Relaxed structures: HfC

The amount of V in HfC was varied, by putting it in place of one Hf atom (3-fold site) in cells of 32 and 8 atoms. In each cell the atoms and the lattice relaxed.

V substituting for Hf (3-fold site) in HfC (P63mc), 6.25% V, relaxed in PBEsol (VASP):
{"group": "P3m1", "cell": {"a": 7.477, "c": 9.512}, "sites": [["C", "1a", 0, 0, 0.2593], ["C", "1b", "1/3", "2/3", 0.7846], ["C", "1c", "2/3", "1/3", 0.03], ["C", "1c", "2/3", "1/3", 0.5255], ["C", "3d", 0.0011, 0.5006, 0.2585], ["C", "3d", 0.1521, 0.3042, 0.0329], ["C", "3d", 0.1675, 0.335, 0.5283], ["C", "3d", 0.3373, 0.1687, 0.7617], ["Hf", "1b", "1/3", "2/3", 0.5542], ["Hf", "1c", "2/3", "1/3", 0.2812], ["Hf", "1c", "2/3", "1/3", 0.7813], ["Hf", "3d", 0.0011, 0.5005, 0.0365], ["Hf", "3d", 0.1602, 0.3204, 0.793], ["Hf", "3d", 0.1677, 0.3355, 0.287], ["Hf", "3d", 0.3341, 0.167, 0.5401], ["V", "1a", 0, 0, 0.0619]]}

V substituting for Hf (3-fold site) in HfC (P63mc), 25% V, relaxed in PBEsol (VASP):
8
Lattice="1.7872 -3.0955 0 -3.5744 0 0 0 0 -10.2249" pbc="T T T"
Hf 0 0 -8.369
C -1.787 -1.032 -7.768
Hf -1.787 -1.032 -5.642
C 0 0 -5.091
Hf 0 0 -2.898
C 0 -2.064 -2.422
V 0 -2.064 -0.605
C 0 0 -0.414
